Relaxed structures: Sb2SeTe2

In Sb2SeTe2, one Se atom in 6 (6-fold site) was replaced by Cl or I. All runs used one cell of 30 atoms, in which the atoms and the lattice relaxed.

Sb2SeTe2 (P-1), relaxed in rVV10:
{"group": "P-1", "cell": {"a": 4.307, "b": 11.271, "c": 11.38, "alpha": 116.33, "beta": 100.87, "gamma": 90.02}, "sites": [["Sb", "2i", 0.0619, 0.8052, 0.125], ["Sb", "2i", 0.27, 0.2059, 0.5412], ["Sb", "2i", 0.4063, 0.8098, 0.8124], ["Se", "1a", 0, 0, 0], ["Se", "2i", 0.477, 0.6522, 0.9525], ["Te", "2i", 0.1316, 0.6254, 0.2635], ["Te", "2i", 0.1893, 0.3645, 0.3793], ["Te", "2i", 0.3331, 0.9997, 0.6672]]}

Sb2SeTe2 (P-1), relaxed in r2SCAN+D3(BJ):
{"group": "P-1", "cell": {"a": 4.197, "b": 11.094, "c": 11.329, "alpha": 115.66, "beta": 90.06, "gamma": 100.86}, "sites": [["Sb", "2i", 0.0632, 0.1281, 0.8118], ["Sb", "2i", 0.2692, 0.5386, 0.2], ["Sb", "2i", 0.4066, 0.8143, 0.8151], ["Se", "1a", 0, 0, 0], ["Se", "2i", 0.4781, 0.9563, 0.6633], ["Te", "2i", 0.133, 0.2668, 0.6355], ["Te", "2i", 0.1881, 0.3751, 0.3556], ["Te", "2i", 0.333, 0.6662, 0.9997]]}

Sb2SeTe2 (P-1), relaxed in HSE06+D3(BJ):
{"group": "P-1", "cell": {"a": 4.122, "b": 10.889, "c": 11.038, "alpha": 115.82, "beta": 90.17, "gamma": 100.83}, "sites": [["Sb", "2i", 0.0616, 0.1277, 0.8095], ["Sb", "2i", 0.2703, 0.541, 0.2049], ["Sb", "2i", 0.4054, 0.813, 0.8129], ["Se", "1a", 0, 0, 0], ["Se", "2i", 0.4761, 0.9549, 0.6565], ["Te", "2i", 0.1292, 0.2619, 0.6275], ["Te", "2i", 0.1906, 0.3778, 0.3631], ["Te", "2i", 0.3321, 0.6644, 0.9984]]}

Cl substituting for Se (6-fold site) in Sb2SeTe2 (P-1), 1 in 6, relaxed in rVV10:
{"group": "P-1", "cell": {"a": 8.696, "b": 11.235, "c": 11.433, "alpha": 63.31, "beta": 78.7, "gamma": 89.69}, "sites": [["Cl", "1a", 0, 0, 0], ["Sb", "2i", 0.0306, 0.791, 0.8772], ["Sb", "2i", 0.1365, 0.2029, 0.46], ["Sb", "2i", 0.2083, 0.8042, 0.1895], ["Sb", "2i", 0.3034, 0.2006, 0.8093], ["Sb", "2i", 0.3668, 0.8044, 0.5392], ["Sb", "2i", 0.4679, 0.1944, 0.1258], ["Se", "1d", 0.5, 0, 0], ["Se", "2i", 0.2399, 0.649, 0.0486], ["Se", "2i", 0.2642, 0.3527, 0.951], ["Te", "2i", 0.0668, 0.6258, 0.7361], ["Te", "2i", 0.0946, 0.3658, 0.6195], ["Te", "2i", 0.1666, 0.0012, 0.3306], ["Te", "2i", 0.3315, 0.9996, 0.6693], ["Te", "2i", 0.4045, 0.6361, 0.3781], ["Te", "2i", 0.4341, 0.3712, 0.2653]]}

Cl substituting for Se (6-fold site) in Sb2SeTe2 (P-1), 1 in 6, relaxed in r2SCAN+D3(BJ):
{"group": "P-1", "cell": {"a": 8.578, "b": 11.042, "c": 11.312, "alpha": 116.14, "beta": 90.22, "gamma": 100.54}, "sites": [["Cl", "1a", 0, 0, 0], ["Sb", "2i", 0.0418, 0.125, 0.7957], ["Sb", "2i", 0.1324, 0.5352, 0.1932], ["Sb", "2i", 0.2081, 0.813, 0.8076], ["Sb", "2i", 0.3048, 0.1879, 0.1972], ["Sb", "2i", 0.371, 0.4659, 0.815], ["Sb", "2i", 0.4586, 0.8726, 0.1897], ["Se", "1d", 0.5, 0, 0], ["Se", "2i", 0.2373, 0.9554, 0.6573], ["Se", "2i", 0.2748, 0.0474, 0.3439], ["Te", "2i", 0.0742, 0.2689, 0.6382], ["Te", "2i", 0.0921, 0.3755, 0.3562], ["Te", "2i", 0.168, 0.6706, 0.0022], ["Te", "2i", 0.3279, 0.3298, 0.998], ["Te", "2i", 0.406, 0.6267, 0.6459], ["Te", "2i", 0.427, 0.7272, 0.3573]]}

Cl substituting for Se (6-fold site) in Sb2SeTe2 (P-1), 1 in 6, relaxed in HSE06+D3(BJ):
{"group": "P-1", "cell": {"a": 8.416, "b": 10.855, "c": 10.966, "alpha": 63.33, "beta": 77.55, "gamma": 88.86}, "sites": [["Cl", "1a", 0, 0, 0], ["Sb", "2i", 0.0238, 0.7924, 0.8763], ["Sb", "2i", 0.1374, 0.1985, 0.4638], ["Sb", "2i", 0.2089, 0.8021, 0.188], ["Sb", "2i", 0.3021, 0.2001, 0.8133], ["Sb", "2i", 0.3652, 0.8092, 0.5372], ["Sb", "2i", 0.4729, 0.1955, 0.1259], ["Se", "1d", 0.5, 0, 0], ["Se", "2i", 0.2459, 0.6451, 0.0498], ["Se", "2i", 0.2624, 0.3575, 0.9515], ["Te", "2i", 0.0658, 0.6267, 0.7349], ["Te", "2i", 0.0944, 0.3677, 0.6196], ["Te", "2i", 0.165, 0.0028, 0.3294], ["Te", "2i", 0.3309, 0.9994, 0.6717], ["Te", "2i", 0.4058, 0.6358, 0.3785], ["Te", "2i", 0.4359, 0.3703, 0.2677]]}

I substituting for Se (6-fold site) in Sb2SeTe2 (P-1), 1 in 6, relaxed in rVV10:
{"group": "P-1", "cell": {"a": 8.736, "b": 11.319, "c": 11.454, "alpha": 63.5, "beta": 78.76, "gamma": 89.78}, "sites": [["I", "1a", 0, 0, 0], ["Sb", "2i", 0.0316, 0.7817, 0.876], ["Sb", "2i", 0.1365, 0.2013, 0.4602], ["Sb", "2i", 0.2144, 0.7954, 0.1956], ["Sb", "2i", 0.3115, 0.2102, 0.8023], ["Sb", "2i", 0.3673, 0.8063, 0.5383], ["Sb", "2i", 0.4669, 0.191, 0.1272], ["Se", "1d", 0.5, 0, 0], ["Se", "2i", 0.2417, 0.6483, 0.0477], ["Se", "2i", 0.2659, 0.3533, 0.9512], ["Te", "2i", 0.0687, 0.6231, 0.7296], ["Te", "2i", 0.0942, 0.3644, 0.6188], ["Te", "2i", 0.1665, 0.0021, 0.329], ["Te", "2i", 0.3309, 0.9986, 0.6699], ["Te", "2i", 0.4013, 0.6267, 0.389], ["Te", "2i", 0.4335, 0.3668, 0.2674]]}

I substituting for Se (6-fold site) in Sb2SeTe2 (P-1), 1 in 6, relaxed in r2SCAN+D3(BJ):
{"group": "P-1", "cell": {"a": 8.595, "b": 11.14, "c": 11.382, "alpha": 64.03, "beta": 89.52, "gamma": 78.06}, "sites": [["I", "1a", 0, 0, 0], ["Sb", "2i", 0.0202, 0.8713, 0.79], ["Sb", "2i", 0.1384, 0.4655, 0.1916], ["Sb", "2i", 0.2174, 0.1938, 0.7988], ["Sb", "2i", 0.3088, 0.8035, 0.2075], ["Sb", "2i", 0.3654, 0.5361, 0.8139], ["Sb", "2i", 0.4745, 0.1276, 0.1857], ["Se", "1d", 0.5, 0, 0], ["Se", "2i", 0.2519, 0.0458, 0.66], ["Se", "2i", 0.2604, 0.9555, 0.3448], ["Te", "2i", 0.0639, 0.7244, 0.6358], ["Te", "2i", 0.093, 0.6232, 0.3566], ["Te", "2i", 0.1638, 0.3296, 0.0042], ["Te", "2i", 0.3325, 0.6704, 0.9989], ["Te", "2i", 0.4024, 0.3859, 0.6346], ["Te", "2i", 0.4365, 0.2727, 0.3537]]}

I substituting for Se (6-fold site) in Sb2SeTe2 (P-1), 1 in 6, relaxed in HSE06+D3(BJ):
{"group": "P-1", "cell": {"a": 8.424, "b": 10.945, "c": 10.985, "alpha": 63.56, "beta": 77.64, "gamma": 88.91}, "sites": [["I", "1a", 0, 0, 0], ["Sb", "2i", 0.0256, 0.7853, 0.8732], ["Sb", "2i", 0.1377, 0.197, 0.4638], ["Sb", "2i", 0.2152, 0.7961, 0.1934], ["Sb", "2i", 0.3106, 0.2095, 0.8046], ["Sb", "2i", 0.3651, 0.8074, 0.5375], ["Sb", "2i", 0.4719, 0.1909, 0.1273], ["Se", "1d", 0.5, 0, 0], ["Se", "2i", 0.2452, 0.6482, 0.0475], ["Se", "2i", 0.2619, 0.3557, 0.952], ["Te", "2i", 0.0668, 0.6231, 0.7292], ["Te", "2i", 0.0931, 0.3647, 0.6197], ["Te", "2i", 0.1655, 0.0027, 0.3289], ["Te", "2i", 0.331, 0.9985, 0.671], ["Te", "2i", 0.4019, 0.6241, 0.39], ["Te", "2i", 0.4345, 0.3665, 0.2679]]}
